Relaxed structures: HfS2

In HfS2, one S atom in 16 was replaced by P, As or Sb. All runs used one cell of 24 atoms, in which the atoms and the lattice relaxed.

HfS2 (I41/amd), relaxed in PBEsol:
{"group": "I4_1/amd", "origin": 2, "cell": {"a": 7.229, "c": 10.196}, "sites": [["Hf", "8d", 0, 0, 0.5], ["S", "16h", 0, 0.0045, 0.2518]]}

P substituting for S in HfS2 (I41/amd), 1 in 16, spin-polarized, relaxed in PBEsol:
24
Lattice="5.086 0 5.086 5.0698 0.0022 -5.0698 0.0021 10.2597 -0.0021" pbc="T T T"
S 3.793 1.307 -3.793
Hf 3.811 3.855 -3.811
P 3.764 6.421 -3.764
Hf 6.323 6.418 -3.798
S 1.28 1.302 -1.28
Hf 3.811 1.28 -1.269
S 6.34 1.259 -1.254
Hf 1.271 3.829 -1.271
S 3.793 3.81 -1.266
S 1.269 6.376 -1.269
S 6.346 6.451 -1.26
S 3.827 9.003 -1.264
Hf 6.354 8.989 -1.268
Hf 8.884 6.418 -1.237
S 3.826 1.249 1.26
Hf 6.355 1.28 1.275
S 6.352 3.81 1.293
S 1.268 3.88 1.258
S 3.798 6.438 1.288
S 1.297 8.957 1.276
Hf 3.815 8.97 1.271
S 6.35 9.003 1.259
S 3.828 3.88 3.818
S 3.81 8.957 3.789

As substituting for S in HfS2 (I41/amd), 1 in 16, spin-polarized, relaxed in PBEsol:
24
Lattice="5.0731 0 5.0731 5.0827 0.0076 -5.0827 0.0074 10.2829 -0.0074" pbc="T T T"
S 3.804 1.301 -3.804
Hf 3.827 3.837 -3.827
As 3.687 6.513 -3.687
S 1.286 1.306 -1.286
Hf 3.816 1.285 -1.28
S 6.344 1.261 -1.271
Hf 1.278 3.831 -1.278
S 3.801 3.812 -1.28
S 1.274 6.384 -1.274
S 6.354 6.476 -1.28
S 3.839 9.029 -1.28
Hf 6.368 9.017 -1.295
S 3.824 1.25 1.249
S 1.266 3.894 1.25
S 6.353 9.029 1.235
Hf 6.353 1.285 1.257
S 6.353 3.812 1.272
Hf 1.282 6.428 1.254
S 3.804 6.453 1.269
S 1.303 8.968 1.263
Hf 3.823 9.003 1.251
S 3.823 3.894 3.807
Hf 3.819 6.428 3.791
S 3.81 8.968 3.77

Sb substituting for S in HfS2 (I41/amd), 1 in 16, relaxed in PBEsol:
24
Lattice="5.0846 0 5.0846 5.0583 0.0249 -5.0583 0.0239 10.3488 -0.0239" pbc="T T T"
S 3.787 1.289 -3.787
Hf 3.834 3.788 -3.834
Sb 3.496 6.685 -3.496
S 1.276 1.327 -1.276
Hf 3.807 1.299 -1.259
S 6.339 1.274 -1.254
Hf 1.288 3.84 -1.288
S 3.808 3.816 -1.272
S 1.278 6.427 -1.278
S 6.352 6.55 -1.268
S 3.858 9.104 -1.28
Hf 6.384 9.105 -1.299
S 1.272 3.942 1.241
Hf 1.367 6.477 1.239
S 3.843 6.493 1.241
S 1.325 9.008 1.235
Hf 3.848 9.086 1.237
S 6.365 9.104 1.227
S 3.81 1.251 1.275
Hf 6.344 1.299 1.277
S 6.356 3.816 1.277
Hf 3.845 6.477 3.718
S 3.844 3.942 3.812
S 3.849 9.008 3.76
